Relaxed structures from a DFT study of Ru on Si's site in SiC (F-43m)

They can include metastable forms and reference structures, such as a clean host or a free molecule. Learned potentials proposed many of the starting structures, and made any amorphous part.

A periodic cell (C72RuSi71, charge +2, atomic moments summing to 1.7 μB), relaxed in r2SCAN:
144
Lattice="-8.7134 -6.535 6.535 -8.7134 -6.535 -6.535 8.7134 -6.535 6.535" pbc="T T T"
Si -6.5 -6.565 -4.322
C -7.623 -7.625 -3.262
C -5.442 -5.442 -3.263
Si -10.891 -8.713 -2.174
Si -6.53 -8.721 -2.168
Si -4.352 -6.54 -2.173
C -11.981 -9.802 -1.091
C -7.625 -9.804 -1.089
C -3.272 -9.797 -1.094
C -9.802 -7.625 -1.091
C -5.447 -7.623 -1.089
C -3.268 -5.446 -1.089
Si -10.892 -10.893 -0.002
Si -6.537 -10.893 0
Si -2.215 -10.857 0.031
Si -8.714 -8.716 -0.001
Si -4.364 -8.707 0.005
Si -0.001 -8.705 -0.001
Si -6.538 -6.535 0
Si -2.177 -6.535 0
Si -4.363 -4.363 -0.006
Si -0.001 -4.366 -0.001
Si -2.213 -2.213 -0.032
Ru 0.001 0.001 0
C -11.983 -11.981 1.088
C -7.623 -11.982 1.087
C -3.275 -11.979 1.09
C 1.126 -11.944 1.125
C -9.804 -9.804 1.087
C -5.448 -9.802 1.089
C -1.092 -9.797 1.09
C -7.626 -7.625 1.089
C -3.268 -7.624 1.088
C 1.088 -7.625 1.089
C -5.447 -5.447 1.088
C -1.089 -5.446 1.089
C -3.272 -3.273 1.092
C 1.09 -3.273 1.091
C -1.125 -1.124 1.124
Si -10.892 -13.071 2.176
Si -6.537 -13.069 2.176
Si -2.214 -13.039 2.211
Si -13.067 -10.893 2.176
Si -8.719 -10.9 2.169
Si -4.369 -10.884 2.185
Si -0.031 -10.856 2.214
Si -10.899 -8.721 2.167
Si -6.539 -8.714 2.172
Si -2.185 -8.703 2.186
Si 2.176 -8.708 2.178
Si -8.714 -6.535 2.169
Si -4.352 -6.53 2.172
Si -0.001 -6.536 2.18
Si -2.177 -4.363 2.178
Si 2.183 -4.367 2.186
Si 0.03 -2.214 2.214
C -11.981 -14.159 3.268
C -7.625 -14.158 3.265
C -3.272 -14.163 3.271
C -9.804 -11.982 3.265
C -5.448 -11.981 3.268
C -1.093 -11.979 3.273
C -11.983 -9.804 3.265
C -7.623 -9.808 3.262
C -3.27 -9.801 3.268
C 1.092 -9.798 3.272
C -9.806 -7.626 3.261
C -5.443 -7.628 3.262
C -1.09 -7.624 3.269
C 3.266 -7.624 3.266
C -3.267 -5.446 3.265
C 1.089 -5.447 3.268
C -1.093 -3.273 3.272
C 3.268 -3.269 3.268
Si -6.529 -15.237 4.347
Si -10.899 -10.902 4.348
Si -8.745 -8.749 4.32
Si 4.346 -8.721 4.349
Si -6.502 -6.505 4.322
Si -4.347 -4.349 4.348
Si -10.891 -15.242 4.356
Si -8.715 -13.07 4.353
Si -4.363 -13.065 4.361
Si -0.001 -13.069 4.365
Si -6.538 -10.897 4.355
Si -2.186 -10.884 4.367
Si 2.176 -10.892 4.362
Si -4.354 -8.712 4.357
Si -0.005 -8.705 4.365
Si -2.178 -6.535 4.357
Si 2.176 -6.536 4.358
Si 0.004 -4.366 4.365
Si 4.352 -4.358 4.357
C -7.623 -16.331 5.443
C -9.802 -14.16 5.445
C -5.446 -14.158 5.445
C -7.626 -11.981 5.445
C -3.268 -11.982 5.445
C 1.087 -11.981 5.445
C -9.805 -9.809 5.443
C -5.443 -9.809 5.441
C -1.091 -9.802 5.447
C 3.266 -9.803 5.445
C -7.589 -7.661 5.41
C -3.27 -7.625 5.445
C 1.09 -7.623 5.447
C 5.439 -7.626 5.443
C -5.44 -5.444 5.442
C -1.092 -5.448 5.446
C 3.268 -5.446 5.445
Si -6.501 -17.392 6.503
Si -4.351 -15.242 6.528
Si -6.538 -13.07 6.534
Si -2.177 -13.07 6.534
Si -4.352 -10.898 6.54
Si -0.001 -10.889 6.535
Si -2.178 -8.712 6.535
Si 2.176 -8.713 6.534
Si -4.348 -6.535 6.534
Si -0.001 -6.535 6.534
Si 4.346 -6.535 6.534
Si -6.501 -8.749 6.565
C -5.443 -16.332 7.627
C -3.268 -14.158 7.623
C -5.447 -11.982 7.623
C -1.089 -11.981 7.624
C -3.268 -9.803 7.623
C 1.089 -9.802 7.623
C -5.441 -7.626 7.625
C -1.092 -7.623 7.622
C 3.268 -7.624 7.623
Si -4.364 -13.076 8.707
Si -2.177 -10.891 8.707
Si 2.183 -10.884 8.703
Si -4.347 -8.721 8.72
Si 0.004 -8.705 8.704
Si 4.352 -8.712 8.711
C -3.272 -11.977 9.797
C 1.09 -11.98 9.796
C -1.093 -9.797 9.797
C 3.268 -9.801 9.8
Si -2.214 -13.101 10.856
Si 0.03 -10.856 10.855
C -1.126 -11.945 11.945

A periodic cell (C72RuSi71, charge +1, atomic moments summing to 0.9 μB), relaxed in r2SCAN:
144
Lattice="-8.7134 -6.535 6.535 -8.7134 -6.535 -6.535 8.7134 -6.535 6.535" pbc="T T T"
C -9.85 -7.661 -5.384
Si -6.505 -6.556 -4.327
C -9.805 -9.81 -3.257
C -7.621 -7.629 -3.259
C -5.435 -5.446 -3.255
Si -8.711 -10.898 -2.17
Si -10.891 -8.711 -2.172
Si -6.53 -8.721 -2.169
Si -8.713 -6.536 -2.171
Si -4.349 -6.541 -2.171
C -14.153 -11.977 -1.091
C -11.98 -9.803 -1.09
C -7.623 -9.805 -1.086
C -3.27 -9.801 -1.094
C -9.802 -7.624 -1.089
C -5.444 -7.626 -1.087
C -3.265 -5.447 -1.089
Si -10.892 -10.894 -0.002
Si -6.535 -10.894 0.002
Si -2.197 -10.872 0.016
Si -8.713 -8.715 0
Si -4.358 -8.71 0.004
Si 0 -8.709 -0.001
Si -6.535 -6.535 -0.001
Si -2.175 -6.535 -0.001
Si -4.359 -4.36 -0.005
Si 0 -4.362 0
Si -2.199 -2.199 -0.018
C -11.981 -11.984 1.088
C -7.624 -11.983 1.087
C -3.273 -11.977 1.09
C -9.803 -9.806 1.086
C -5.446 -9.802 1.089
C -1.091 -9.798 1.09
C -7.624 -7.624 1.088
C -3.265 -7.622 1.087
C 1.087 -7.624 1.089
C -5.445 -5.444 1.086
C -1.088 -5.445 1.089
C -3.271 -3.27 1.093
C 1.091 -3.271 1.09
C 1.135 -11.946 1.15
Si -4.36 -15.243 2.179
Si -10.89 -13.073 2.176
Si -6.535 -13.069 2.176
Si -2.209 -13.049 2.209
Si -13.066 -10.897 2.178
Si -8.716 -10.899 2.17
Si -4.364 -10.886 2.184
Si -0.017 -10.864 2.204
Si -10.897 -8.722 2.168
Si -6.535 -8.712 2.172
Si -2.182 -8.704 2.183
Si 2.175 -8.711 2.178
Si -8.714 -6.535 2.17
Si -4.35 -6.529 2.17
Si 0 -6.535 2.18
Si -2.176 -4.359 2.179
Si 2.181 -4.366 2.184
Si 0.017 -2.206 2.205
C -11.977 -14.161 3.269
C -7.624 -14.158 3.264
C -3.277 -14.16 3.28
C -9.802 -11.984 3.265
C -5.448 -11.98 3.269
C -1.091 -11.976 3.276
C -11.982 -9.806 3.266
C -7.621 -9.81 3.256
C -3.268 -9.8 3.268
C 1.091 -9.795 3.277
C -9.805 -7.63 3.258
C -5.435 -7.625 3.254
C -1.09 -7.622 3.269
C 3.264 -7.626 3.265
C -3.265 -5.445 3.266
C 1.088 -5.448 3.27
C 3.268 -3.27 3.269
Si -8.73 -8.741 4.328
Si 4.349 -8.72 4.35
Si -6.505 -6.513 4.325
Si -10.888 -15.246 4.355
Si -6.531 -15.241 4.351
Si -8.712 -13.071 4.354
Si -4.363 -13.065 4.365
Si -10.894 -10.901 4.35
Si -6.538 -10.895 4.356
Si -2.183 -10.885 4.366
Si 2.178 -10.893 4.362
Si -4.354 -8.709 4.355
Si -0.003 -8.707 4.364
Si -2.178 -6.533 4.359
Si 2.177 -6.536 4.358
Si -4.349 -4.35 4.351
Si 4.353 -4.362 4.355
C -7.623 -16.334 5.444
C -9.801 -14.16 5.445
C -5.449 -14.159 5.447
C -7.626 -11.981 5.446
C -3.269 -11.979 5.448
C 1.089 -11.981 5.445
C -9.804 -9.807 5.444
C -5.442 -9.805 5.441
C -1.09 -9.8 5.448
C 3.267 -9.803 5.445
C -7.577 -7.661 5.382
C -3.268 -7.623 5.446
C 1.089 -7.623 5.447
C 5.439 -7.629 5.443
C -1.089 -5.448 5.448
C 3.268 -5.447 5.446
Si -6.516 -17.407 6.518
Si -4.355 -15.246 6.53
Si -6.538 -13.071 6.535
Si -2.179 -13.071 6.535
Si -4.355 -10.895 6.54
Si 0 -10.89 6.534
Si -2.179 -8.712 6.536
Si 2.178 -8.711 6.533
Ru -8.713 -6.538 6.534
Si -4.352 -6.535 6.535
Si 0 -6.535 6.535
Si 4.352 -6.535 6.534
Si -6.515 -8.734 6.552
C -5.443 -16.336 7.628
C -3.269 -14.162 7.621
C -5.449 -11.983 7.623
C -1.089 -11.981 7.623
C -3.267 -9.803 7.624
C 1.09 -9.801 7.619
C -5.44 -7.629 7.626
C -1.089 -7.624 7.622
C 3.268 -7.623 7.622
Si -4.364 -13.076 8.705
Si -2.179 -10.894 8.707
Si 2.183 -10.884 8.703
Si -4.349 -8.72 8.719
Si 0.003 -8.708 8.705
C -3.278 -11.982 9.789
C 1.092 -11.976 9.793
C -1.091 -9.796 9.791
C 3.269 -9.8 9.8
Si -2.208 -13.092 10.861
Si 0.017 -10.865 10.865
C -1.135 -11.947 11.919

A periodic cell (C36RuSi35, charge +2, net moment 2 μB), relaxed in HSE06:
72
Lattice="0 -4.3567 8.7134 8.7134 0 4.3567 -4.3567 8.7134 0" pbc="T T T"
C 1.117 1.118 1.113
C -1.09 3.273 1.092
Si 2.21 -0.03 2.207
Si -0.032 2.205 2.208
Si -2.18 4.355 2.192
Si 0.002 6.522 2.177
C 1.092 -1.088 3.274
C -1.095 1.093 3.276
C 3.269 1.092 3.267
C 1.089 3.267 3.27
C -1.087 5.443 3.27
C 3.265 5.434 3.265
C 1.086 7.622 3.265
Si 2.153 6.506 4.322
Si 0.003 0.007 4.362
Si 4.355 0 4.358
Si 2.177 2.178 4.36
Si 6.506 2.208 4.391
Si -0.001 4.356 4.356
Si 4.353 4.35 4.361
Si -2.166 6.538 4.359
C 3.271 -1.087 5.445
C 1.087 1.092 5.446
C 5.438 1.091 5.447
C -1.091 3.263 5.444
C 3.265 3.267 5.444
C -3.267 5.447 5.439
C 1.096 5.449 5.446
C 5.446 5.438 5.449
C 3.252 7.608 5.465
Si 4.365 -2.17 6.526
Si 0.034 -2.145 6.505
Si 2.184 0.011 6.527
Si 0.003 2.18 6.536
Si 4.346 2.185 6.54
Si -2.152 4.389 6.507
Si 2.181 4.354 6.534
Si 6.507 0.035 6.562
Si 4.391 6.509 6.565
C 1.092 -1.081 7.622
C 5.445 -1.092 7.624
C -1.092 1.089 7.623
C 3.268 1.088 7.624
C -3.248 3.247 7.608
C 1.089 3.268 7.621
C 5.442 3.266 7.627
C -1.081 5.448 7.618
C 3.266 5.447 7.623
Ru 0.004 -4.349 8.714
Si 6.538 -2.177 8.713
Si 2.21 -2.149 8.678
Si 0.003 0.004 8.715
Si 4.353 0.001 8.71
Si -2.151 2.149 8.749
Si 2.172 2.172 8.703
Si 6.525 2.185 8.721
Si 0.006 4.355 8.707
Si 4.356 4.354 8.71
C 5.448 -3.266 9.801
C 3.273 -1.091 9.803
C 7.621 -1.085 9.802
C 1.091 1.084 9.802
C 5.444 1.09 9.809
C -1.082 3.265 9.802
C 3.265 3.263 9.796
Si 4.359 -2.181 10.891
Si 2.173 -0.011 10.885
Si 6.534 0.001 10.896
Si 4.32 2.148 10.866
Si 2.152 4.324 10.861
C 7.604 -3.245 11.958
C 5.445 -1.09 11.98

A periodic cell (C36RuSi35, charge +1, net moment 1 μB), relaxed in HSE06:
72
Lattice="0 -4.3567 8.7134 8.7134 0 4.3567 -4.3567 8.7134 0" pbc="T T T"
Ru 0.002 0.001 0.004
C 1.128 1.119 1.146
C -1.092 3.268 1.091
Si 2.208 -0.022 2.208
Si -0.018 2.202 2.203
Si -2.181 4.353 2.188
Si 2.172 4.351 2.18
Si 0 6.524 2.181
C 1.092 -1.093 3.275
C -1.093 1.092 3.273
C 3.275 1.089 3.28
C 1.091 3.27 3.279
C -1.091 5.442 3.271
C 3.263 5.437 3.273
C 1.085 7.617 3.271
Si 2.159 6.513 4.344
Si 0.001 0.004 4.358
Si 4.358 -0.003 4.366
Si 2.18 2.179 4.365
Si 6.516 2.196 4.375
Si 0 4.357 4.358
Si 4.353 4.353 4.363
Si -2.173 6.534 4.361
C 3.268 -1.091 5.449
C 1.089 1.088 5.446
C 5.441 1.092 5.449
C -1.086 3.262 5.438
C -3.268 5.445 5.442
C 3.267 3.268 5.451
C 1.089 5.445 5.456
C 5.445 5.44 5.45
C 3.234 7.598 5.501
Si 0.018 -2.153 6.512
Si 4.356 -2.173 6.537
Si 2.181 0.004 6.533
Si 0.002 2.177 6.534
Si 4.35 2.18 6.542
Si -2.157 4.375 6.511
Si 2.178 4.352 6.54
Si 6.506 0.02 6.563
Si 4.375 6.508 6.564
C 1.09 -1.088 7.624
C 5.434 -1.093 7.634
C -1.089 1.084 7.621
C 3.264 1.087 7.625
C -3.237 3.237 7.578
C 1.085 3.264 7.625
C 5.443 3.264 7.629
C -1.09 5.446 7.624
C 3.261 5.437 7.636
Si 2.194 -2.161 8.699
Si 6.529 -2.18 8.716
Si 0.001 -0.002 8.716
Si 4.347 -0.001 8.715
Si -2.163 2.155 8.732
Si 2.171 2.171 8.71
Si 6.53 2.18 8.717
Si 4.354 4.35 8.717
Si -0.005 4.351 8.71
C 5.433 -3.269 9.797
C 3.268 -1.089 9.81
C 7.618 -1.084 9.795
C 1.087 1.083 9.804
C 5.444 1.083 9.802
C -1.088 3.258 9.804
C 3.261 3.258 9.8
Si 4.355 -2.182 10.895
Si 6.533 -0.001 10.893
Si 4.331 2.148 10.872
Si 2.148 4.332 10.868
C 7.587 -3.242 11.929
C 5.441 -1.088 11.981

A periodic cell (C36RuSi35), relaxed in HSE06:
72
Lattice="0 -4.3567 8.7134 8.7134 0 4.3567 -4.3567 8.7134 0" pbc="T T T"
Ru -4.351 8.711 0.002
C 1.143 1.144 1.139
C -1.09 3.269 1.09
Si 2.193 -0.003 2.192
Si -0.001 2.193 2.189
Si -2.178 4.356 2.182
Si 2.178 4.352 2.178
Si 0 6.53 2.178
C 1.092 -1.089 3.272
C -1.092 1.097 3.266
C 3.279 1.09 3.278
C 1.09 3.277 3.277
C -1.089 5.444 3.269
C 3.262 5.442 3.267
C 1.085 7.621 3.266
Si 0 0.009 4.349
Si 4.364 0.003 4.362
Si -2.179 2.181 4.36
Si 2.18 2.181 4.357
Si 6.522 2.193 4.36
Si 0.003 4.357 4.359
Si 4.351 4.364 4.357
Si -2.174 6.536 4.357
Si 2.165 6.523 4.352
C 3.271 -1.088 5.446
C 1.09 1.091 5.444
C -1.083 3.265 5.435
C 3.267 3.269 5.446
C -3.267 5.447 5.441
C 5.446 5.442 5.449
C 5.446 1.092 5.451
C 1.083 5.441 5.45
C 3.221 7.578 5.494
Si 0.005 -2.162 6.52
Si 4.359 -2.175 6.535
Si 2.181 0.003 6.532
Si 6.526 0.006 6.547
Si 0.001 2.178 6.534
Si 4.354 2.181 6.537
Si -2.17 4.361 6.52
Si 2.179 4.357 6.536
Si 4.363 6.523 6.551
C 1.095 -1.089 7.621
C 5.437 -1.091 7.63
C -1.078 1.078 7.623
C 3.267 1.089 7.624
C -3.22 3.218 7.577
C 1.088 3.266 7.622
C 5.446 3.266 7.626
C -1.091 5.446 7.617
C 3.267 5.434 7.636
Si 2.194 -2.165 8.709
Si 6.534 -2.178 8.713
Si 0.005 -0.007 8.713
Si 4.357 -0.001 8.714
Si -2.165 2.163 8.72
Si 2.176 2.176 8.712
Si -0.007 4.357 8.706
Si 4.356 4.351 8.72
C 5.434 -3.269 9.792
C 3.278 -1.079 9.803
C 7.623 -1.076 9.789
C 1.091 1.085 9.802
C 5.446 1.083 9.795
C -1.086 3.265 9.803
C 3.265 3.261 9.803
Si 4.358 -2.177 10.892
Si 6.535 0.002 10.891
Si 4.35 2.162 10.881
Si 2.165 4.353 10.88
C 7.577 -3.218 11.932
C 5.436 -1.077 11.981

A periodic cell (C36RuSi35, charge -2), relaxed in HSE06:
72
Lattice="0 -4.3567 8.7134 8.7134 0 4.3567 -4.3567 8.7134 0" pbc="T T T"
C 1.204 1.145 1.141
C -1.091 3.265 1.089
Si 2.206 0.002 2.175
Si 0.016 2.175 2.168
Si -2.18 4.356 2.178
Si -0.002 6.53 2.181
C 1.096 -1.089 3.261
C -1.085 1.091 3.256
C 3.282 1.095 3.289
C 1.094 3.279 3.27
C -1.092 5.442 3.269
C 3.258 5.456 3.273
C 1.066 7.619 3.268
Si 0.001 0.004 4.345
Si 4.358 0.004 4.369
Si -2.17 2.177 4.352
Si 2.183 2.185 4.357
Si 6.514 2.183 4.359
Si 0.001 4.35 4.353
Si 4.354 4.38 4.357
Si -2.184 6.531 4.357
Si 2.153 6.537 4.36
C 3.265 -1.094 5.448
C 1.094 1.088 5.438
C -1.079 3.261 5.428
C 3.266 3.279 5.447
C -3.268 5.44 5.449
C 1.076 5.429 5.446
C 5.429 1.098 5.454
C 5.451 5.45 5.451
C 3.16 7.57 5.498
Si -0.009 -2.188 6.54
Si 2.174 -0.003 6.534
Si 6.52 0.008 6.529
Si 0.001 2.172 6.531
Si 4.348 2.183 6.537
Si -2.163 4.356 6.538
Si 2.174 4.36 6.537
Si 0.007 6.534 6.536
Si 4.349 6.539 6.533
C 1.097 -1.103 7.622
C 5.431 -1.082 7.635
C -1.066 1.067 7.623
C 3.26 1.09 7.624
C -3.158 3.205 7.574
C 1.089 3.26 7.623
C 5.442 3.266 7.628
C -1.074 5.445 7.615
C 3.265 5.437 7.636
Ru 0.004 -4.355 8.715
Si 2.202 -2.185 8.712
Si 6.529 -2.175 8.711
Si 0.01 -0.014 8.712
Si 4.358 0.01 8.717
Si -2.153 2.171 8.712
Si 2.177 2.174 8.719
Si -0.003 4.358 8.703
Si 4.352 4.354 8.723
C 5.431 -3.265 9.784
C 3.278 -1.066 9.804
C 7.625 -1.081 9.789
C 1.089 1.082 9.805
C 5.454 1.089 9.791
C -1.069 3.258 9.803
C 3.261 3.263 9.812
Si 4.358 -2.171 10.892
Si 2.186 0.008 10.893
Si 6.539 0.006 10.891
Si 4.367 2.177 10.899
Si 2.152 4.357 10.896
C 7.512 -3.215 11.932
C 5.436 -1.059 11.981

A periodic cell (C36RuSi35, charge -4, net moment 2 μB), relaxed in HSE06:
72
Lattice="0 -4.3567 8.7134 8.7134 0 4.3567 -4.3567 8.7134 0" pbc="T T T"
Ru 0.005 0.009 0.006
C -1.088 3.274 1.094
C 1.198 1.177 1.179
Si 2.179 0.007 2.168
Si 0.015 2.167 2.162
Si -2.178 4.359 2.175
Si 2.186 4.356 2.181
Si 0 6.538 2.181
C 1.097 -1.09 3.274
C -1.085 1.102 3.267
C 3.285 1.087 3.288
C 1.089 3.287 3.277
C -1.088 5.445 3.268
C 3.255 5.446 3.268
C 1.076 7.624 3.269
Si -0.002 0.01 4.343
Si 2.179 2.184 4.348
Si 6.545 2.173 4.35
Si 4.367 0.006 4.369
Si -2.173 2.174 4.366
Si 0.003 4.356 4.359
Si 4.35 4.376 4.355
Si -2.184 6.534 4.358
Si 2.182 6.548 4.366
C 1.092 1.092 5.439
C -1.079 3.273 5.43
C 3.265 3.273 5.449
C -3.268 5.442 5.438
C 1.074 5.434 5.442
C 3.27 -1.093 5.45
C 5.442 1.095 5.454
C 5.445 5.44 5.453
C 3.167 7.537 5.536
Si -0.009 -2.193 6.545
Si 2.172 -0.002 6.534
Si 6.55 0.002 6.524
Si -0.01 2.174 6.533
Si 4.357 2.179 6.534
Si 2.178 4.368 6.536
Si 0.009 6.532 6.541
Si 4.347 6.548 6.527
Si -2.193 4.351 6.55
C -3.17 3.175 7.536
C 1.1 -1.094 7.619
C 5.433 -1.08 7.633
C -1.071 1.067 7.629
C 3.264 1.088 7.621
C 1.088 3.261 7.618
C 5.449 3.263 7.628
C -1.082 5.442 7.614
C 3.274 5.431 7.642
Si 2.177 -2.197 8.717
Si 6.532 -2.176 8.711
Si 0.01 -0.011 8.71
Si 4.36 0.002 8.716
Si -2.185 2.183 8.705
Si 2.177 2.174 8.713
Si -0.011 4.359 8.702
Si 4.354 4.35 8.725
C 5.429 -3.274 9.782
C 3.279 -1.071 9.8
C 7.628 -1.075 9.783
C 1.09 1.083 9.805
C 5.44 1.079 9.788
C -1.077 3.259 9.802
C 3.261 3.254 9.801
Si 4.357 -2.178 10.89
Si 6.534 0.004 10.892
Si 4.365 2.183 10.907
Si 2.18 4.364 10.901
C 7.52 -3.18 11.89
C 5.431 -1.066 11.984

A periodic cell (C36RuSi35, charge -3, net moment 3 μB), relaxed in HSE06:
72
Lattice="0 -4.3567 8.7134 8.7134 0 4.3567 -4.3567 8.7134 0" pbc="T T T"
Ru 0.008 0.003 0.004
C -1.088 3.274 1.095
C 1.184 1.181 1.183
Si 2.175 0.007 2.171
Si 0.013 2.173 2.169
Si -2.178 4.359 2.175
Si 2.185 4.355 2.183
Si 0.001 6.539 2.179
C 1.096 -1.089 3.276
C -1.088 1.102 3.269
C 3.286 1.087 3.285
C 1.089 3.288 3.28
C -1.088 5.446 3.268
C 3.257 5.447 3.269
C 1.082 7.624 3.268
Si -0.001 0.011 4.343
Si 2.18 2.184 4.348
Si 6.547 2.176 4.348
Si 4.37 0.004 4.366
Si -2.175 2.176 4.366
Si 0.003 4.357 4.361
Si 4.35 4.373 4.355
Si -2.183 6.536 4.358
Si 2.184 6.547 4.368
C 3.271 -1.091 5.448
C 1.093 1.093 5.441
C -1.078 3.272 5.43
C 3.266 3.271 5.449
C -3.268 5.444 5.436
C 1.075 5.435 5.445
C 5.445 1.094 5.453
C 5.444 5.44 5.452
C 3.178 7.537 5.541
Si -0.009 -2.185 6.537
Si 2.174 -0.004 6.535
Si 6.548 -0.002 6.529
Si -0.01 2.175 6.533
Si 4.359 2.18 6.534
Si -2.193 4.349 6.542
Si 2.18 4.364 6.537
Si 0.006 6.533 6.539
Si 4.349 6.545 6.533
C -3.179 3.175 7.531
C 1.099 -1.092 7.621
C 5.431 -1.085 7.632
C -1.074 1.067 7.629
C 3.265 1.087 7.62
C 1.086 3.261 7.619
C 5.449 3.263 7.628
C -1.087 5.441 7.614
C 3.273 5.428 7.644
Si 2.176 -2.192 8.72
Si 6.534 -2.176 8.713
Si 0.007 -0.012 8.711
Si 4.36 -0.003 8.715
Si -2.188 2.183 8.706
Si 2.178 2.176 8.713
Si 4.355 4.347 8.725
Si -0.012 4.356 8.704
C 5.428 -3.275 9.784
C 3.279 -1.073 9.801
C 7.628 -1.072 9.781
C 1.092 1.083 9.805
C 5.44 1.076 9.785
C -1.082 3.261 9.802
C 3.262 3.253 9.8
Si 4.358 -2.176 10.89
Si 6.533 0.001 10.889
Si 4.364 2.179 10.9
Si 2.184 4.366 10.898
C 7.533 -3.177 11.887
C 5.429 -1.069 11.984

A periodic cell (C36RuSi35, charge -1, net moment 1 μB), relaxed in HSE06:
72
Lattice="0 -4.3567 8.7134 8.7134 0 4.3567 -4.3567 8.7134 0" pbc="T T T"
C 1.177 1.144 1.137
C -1.091 3.268 1.091
Si 2.198 0.001 2.181
Si 0.009 2.179 2.174
Si -2.18 4.357 2.181
Si -0.001 6.53 2.18
C 1.093 -1.088 3.266
C -1.088 1.095 3.262
C 3.281 1.092 3.282
C 1.088 3.278 3.272
C -1.091 5.443 3.271
C 3.258 5.45 3.269
C 1.074 7.621 3.268
Si 0 0.007 4.347
Si 4.36 0.004 4.366
Si -2.174 2.179 4.356
Si 2.18 2.183 4.354
Si 6.52 2.186 4.359
Si 0.001 4.351 4.357
Si 4.351 4.373 4.356
Si -2.182 6.534 4.358
Si 2.159 6.532 4.357
C 3.268 -1.092 5.447
C 1.092 1.092 5.442
C -1.083 3.265 5.433
C 3.265 3.274 5.446
C -3.268 5.442 5.445
C 1.078 5.435 5.446
C 5.436 1.096 5.452
C 5.447 5.446 5.45
C 3.182 7.574 5.497
Si -0.003 -2.18 6.536
Si 4.364 -2.176 6.536
Si 2.176 -0.001 6.533
Si 6.525 0.008 6.535
Si -0.002 2.176 6.534
Si 4.351 2.182 6.536
Si -2.168 4.358 6.534
Si 2.176 4.36 6.535
Si 4.352 6.536 6.539
C 1.097 -1.096 7.623
C 5.436 -1.084 7.632
C -1.072 1.071 7.626
C 3.264 1.089 7.623
C -3.181 3.21 7.574
C 1.09 3.263 7.622
C 5.443 3.265 7.627
C -1.078 5.446 7.615
C 3.267 5.437 7.635
Si 2.198 -2.179 8.71
Si 6.532 -2.175 8.712
Si 0.009 -0.012 8.713
Si 4.359 0.004 8.715
Si -2.159 2.169 8.715
Si 2.177 2.174 8.716
Ru -4.35 4.354 8.714
Si -0.004 4.358 8.704
Si 4.353 4.352 8.722
C 5.434 -3.267 9.787
C 3.279 -1.072 9.801
C 7.628 -1.08 9.791
C 1.09 1.083 9.805
C 5.449 1.086 9.793
C -1.075 3.261 9.803
C 3.264 3.26 9.809
Si 4.358 -2.174 10.891
Si 2.183 -0.001 10.892
Si 6.538 0.004 10.891
Si 4.362 2.171 10.893
Si 2.16 4.356 10.89
C 7.54 -3.217 11.934
C 5.435 -1.068 11.982

A periodic cell (C36RuSi35, charge +2, net moment 2 μB), relaxed in DD-RSH-CAM:
72
Lattice="0 -4.3567 8.7134 8.7134 0 4.3567 -4.3567 8.7134 0" pbc="T T T"
C 1.119 1.12 1.115
C -1.09 3.273 1.092
Si 2.21 -0.032 2.206
Si -0.034 2.204 2.208
Si -2.18 4.355 2.193
Si 0.002 6.521 2.177
C 1.092 -1.088 3.275
C -1.096 1.093 3.278
C 3.269 1.092 3.267
C 1.089 3.266 3.27
C -1.087 5.443 3.27
C 3.265 5.431 3.264
C 1.085 7.621 3.264
Si 2.154 6.506 4.319
Si 0.003 0.007 4.363
Si 4.355 -0.001 4.357
Si 2.176 2.177 4.36
Si 6.506 2.207 4.393
Si 4.353 4.349 4.361
Si -0.001 4.356 4.356
Si -2.165 6.538 4.358
C 3.271 -1.087 5.445
C 1.087 1.092 5.446
C 5.437 1.091 5.447
C -1.092 3.263 5.444
C 3.265 3.267 5.444
C -3.267 5.447 5.439
C 1.097 5.45 5.445
C 5.446 5.437 5.449
C 3.251 7.606 5.466
Si 4.365 -2.17 6.526
Si 0.036 -2.146 6.506
Si 2.184 0.011 6.527
Si 0.002 2.18 6.537
Si 4.346 2.185 6.54
Si -2.153 4.391 6.508
Si 2.181 4.354 6.533
Si 6.507 0.036 6.562
Si 4.393 6.51 6.564
C 1.093 -1.08 7.622
C 5.446 -1.092 7.624
C -1.092 1.089 7.623
C 3.268 1.087 7.624
C -3.247 3.246 7.606
C 1.089 3.269 7.62
C 5.441 3.266 7.627
C -1.079 5.449 7.618
C 3.266 5.448 7.622
Ru 0.004 -4.348 8.714
Si 6.539 -2.177 8.713
Si 2.209 -2.15 8.677
Si 0.002 0.004 8.715
Si 4.353 0.001 8.71
Si 2.171 2.171 8.702
Si 6.524 2.186 8.722
Si 0.007 4.355 8.707
Si 4.356 4.355 8.71
Si -2.152 2.15 8.75
C 5.449 -3.266 9.801
C 3.273 -1.092 9.803
C 7.621 -1.086 9.804
C 1.091 1.084 9.801
C 5.443 1.09 9.81
C -1.081 3.265 9.802
C 3.265 3.262 9.794
Si 4.359 -2.182 10.891
Si 2.172 -0.011 10.885
Si 6.534 0.001 10.896
Si 4.318 2.148 10.866
Si 2.152 4.322 10.861
C 7.601 -3.243 11.956
C 5.445 -1.091 11.98
